Relaxed structures: Hf2ZrTiN4

Films of Hf2ZrTiN4 with (010) faces were cut to different thicknesses. Each has the bulk's composition, and bare surfaces. Indices refer to the conventional cell of the ordered crystal (C2/m). On the hexagonal axes of the simpler crystal in which Ti and Zr aren't told apart, (010) is of the type {11-20}. The in-plane lattice was held at the bulk's, and all atoms relaxed.

Hf2ZrTiN4 (C2/m), relaxed in PBEsol (VASP):
{"group": "C2/m", "cell": {"a": 10.417, "b": 3.15, "c": 5.454, "beta": 99.97}, "sites": [["Hf", "4i", 0.2489, 0, 0.7456], ["N", "4i", 0.1237, 0, 0.3812], ["N", "4i", 0.1278, 0.5, 0.8692], ["Ti", "2d", 0, 0.5, 0.5], ["Zr", "2a", 0, 0, 0]]}

The (010) surface of Hf2ZrTiN4 (C2/m), 4.7 Å film, relaxed in r2SCAN (VASP):
24
Lattice="5.4912 0 0 -1.8149 10.3306 0 0 0 16.1502" pbc="T T F"
N 4.511 1.283 6.555
Hf 0.925 2.619 6.558
N 2.676 3.878 6.584
Zr -0.907 5.165 6.564
N 1.001 6.453 6.584
Hf 2.752 7.711 6.558
N -0.835 9.047 6.555
Ti 2.746 0 6.741
Zr 0 0 8.075
N 1.804 1.357 8.075
Hf 3.646 2.573 8.075
N 0.043 3.851 8.075
Ti 1.838 5.165 8.075
N 3.633 6.479 8.075
Hf 0.031 7.757 8.075
N 1.872 8.974 8.075
Ti 2.746 0 9.409
N 4.511 1.283 9.596
Hf 0.925 2.619 9.592
N 2.676 3.878 9.566
Zr -0.907 5.165 9.586
N 1.001 6.453 9.566
Hf 2.752 7.711 9.592
N -0.835 9.047 9.596

The (010) surface of Hf2ZrTiN4 (C2/m), 4.7 Å film, relaxed in PBEsol (VASP):
24
Lattice="5.4544 -0.0001 0 -1.8029 10.2597 0 0 0 16.1502" pbc="T T F"
N 4.485 1.273 6.546
N -0.833 8.987 6.546
Hf 0.919 2.576 6.579
N 2.665 3.86 6.581
Zr -0.901 5.13 6.587
N 0.986 6.4 6.581
Hf 2.733 7.684 6.579
Ti 2.727 0 6.736
Zr 0 0 8.075
N 1.817 1.307 8.075
Hf 3.623 2.558 8.075
N 0.043 3.834 8.075
Ti 1.826 5.13 8.075
N 3.608 6.426 8.075
Hf 0.029 7.702 8.075
N 1.834 8.953 8.075
Ti 2.727 0 9.414
N 4.485 1.273 9.604
Hf 0.919 2.576 9.571
N 2.665 3.86 9.569
Zr -0.901 5.13 9.563
N 0.986 6.4 9.569
Hf 2.733 7.684 9.571
N -0.833 8.987 9.604

The (010) surface of Hf2ZrTiN4 (C2/m), 6.3 Å film, relaxed in r2SCAN (VASP):
32
Lattice="5.4912 0 0 -1.8149 10.3306 0 0 0 17.7254" pbc="T T F"
Zr -0.907 5.165 6.388
N 4.512 1.26 6.596
Hf 0.85 2.644 6.571
N 2.673 3.882 6.585
N 1.004 6.449 6.585
Hf 2.826 7.686 6.571
N -0.836 9.07 6.596
Ti 2.746 0 6.819
Ti 1.838 5.165 7.908
N 1.833 1.318 8.016
Hf 3.624 2.594 7.98
N 0.037 3.844 8.018
N 3.639 6.486 8.018
Hf 0.052 7.737 7.98
N 1.843 9.013 8.016
Zr 0 0 8.082
Zr -0.907 5.165 9.644
N 4.547 1.321 9.708
Hf 0.96 2.572 9.745
N 2.751 3.848 9.71
N 0.926 6.483 9.71
Hf 2.716 7.759 9.745
N -0.87 9.009 9.708
Ti 2.746 0 9.817
Ti 1.838 5.165 10.906
N 1.911 1.283 11.14
N 0.072 3.905 11.129
N 3.604 6.426 11.129
N 1.765 9.047 11.14
Hf 3.733 2.521 11.154
Hf -0.057 7.809 11.154
Zr 0 0 11.338

The (010) surface of Hf2ZrTiN4 (C2/m), 6.3 Å film, relaxed in PBEsol (VASP):
32
Lattice="5.4544 -0.0001 0 -1.8029 10.2597 0 0 0 17.7254" pbc="T T F"
Zr -0.901 5.13 6.519
N 4.48 1.25 6.578
Hf 0.894 2.586 6.603
N 2.663 3.856 6.581
N 0.988 6.403 6.581
Hf 2.757 7.674 6.603
N -0.828 9.01 6.578
Ti 2.727 0 6.811
N 1.828 1.299 8.028
Hf 3.619 2.568 8.008
N 0.047 3.827 8.011
Ti 1.826 5.13 7.969
N 3.605 6.433 8.011
Hf 0.033 7.692 8.008
N 1.824 8.961 8.028
Zr 0 0 8.075
N 4.506 1.303 9.715
Hf 0.934 2.562 9.718
N 2.725 3.831 9.698
Zr -0.901 5.13 9.651
N 0.926 6.429 9.698
Hf 2.717 7.698 9.718
N -0.855 8.957 9.715
Ti 2.727 0 9.756
Ti 1.826 5.13 10.914
N 1.889 1.274 11.144
Hf 3.658 2.544 11.123
N 0.073 3.88 11.147
N 3.578 6.38 11.147
Hf -0.007 7.716 11.123
N 1.762 8.986 11.144
Zr 0 0 11.207

The (010) surface of Hf2ZrTiN4 (C2/m), 7.9 Å film, relaxed in r2SCAN (VASP):
40
Lattice="5.4912 0 0 -1.8149 10.3306 0 0 0 19.3005" pbc="T T F"
Zr -0.907 5.165 6.358
Hf 0.82 2.652 6.542
Hf 2.856 7.679 6.542
N 4.541 1.321 6.567
N 2.692 3.913 6.636
N 0.985 6.417 6.636
N -0.865 9.01 6.567
Ti 2.746 0 6.798
Ti 1.838 5.165 7.929
Zr 0 0 7.965
N 1.833 1.319 8.022
Hf 3.616 2.584 7.981
N 0.026 3.862 8.047
N 3.65 6.469 8.047
Hf 0.06 7.746 7.981
N 1.843 9.012 8.022
Ti 2.746 0 9.65
N 4.532 1.329 9.65
Hf 0.933 2.577 9.65
N 2.704 3.887 9.65
Zr -0.907 5.165 9.65
N 0.972 6.443 9.65
Hf 2.743 7.753 9.65
N -0.855 9.002 9.65
Zr 0 0 11.335
N 1.833 1.319 11.279
Hf 3.616 2.584 11.319
N 0.026 3.862 11.253
N 3.65 6.469 11.253
Hf 0.06 7.746 11.319
N 1.843 9.012 11.279
Ti 1.838 5.165 11.371
Ti 2.746 0 12.502
N 4.541 1.321 12.734
N 2.692 3.913 12.664
N 0.985 6.417 12.664
N -0.865 9.01 12.734
Hf 0.82 2.652 12.758
Hf 2.856 7.679 12.758
Zr -0.907 5.165 12.943

The (010) surface of Hf2ZrTiN4 (C2/m), 7.9 Å film, relaxed in PBEsol (VASP):
40
Lattice="5.4544 -0.0001 0 -1.8029 10.2597 0 0 0 19.3005" pbc="T T F"
Zr -0.901 5.13 6.493
N 4.489 1.281 6.569
Hf 0.858 2.599 6.585
N 2.665 3.869 6.604
N 0.986 6.391 6.604
Hf 2.794 7.661 6.585
N -0.838 8.979 6.569
Ti 2.727 0 6.809
Ti 1.826 5.13 7.93
Zr 0 0 7.992
N 1.826 1.3 8.038
Hf 3.605 2.57 7.996
N 0.036 3.84 8.048
N 3.616 6.42 8.048
Hf 0.047 7.69 7.996
N 1.825 8.959 8.038
Ti 2.727 0 9.65
N 4.497 1.309 9.65
Hf 0.92 2.579 9.65
N 2.687 3.865 9.65
Zr -0.901 5.13 9.65
N 0.965 6.394 9.65
Hf 2.732 7.681 9.65
N -0.845 8.951 9.65
Zr 0 0 11.309
N 1.826 1.3 11.262
Hf 3.605 2.57 11.305
N 0.036 3.84 11.252
N 3.616 6.42 11.252
Hf 0.047 7.69 11.305
N 1.825 8.959 11.262
Ti 1.826 5.13 11.37
Ti 2.727 0 12.491
N 4.489 1.281 12.732
Hf 0.858 2.599 12.715
N 2.665 3.869 12.697
N 0.986 6.391 12.697
Hf 2.794 7.661 12.715
N -0.838 8.979 12.732
Zr -0.901 5.13 12.808
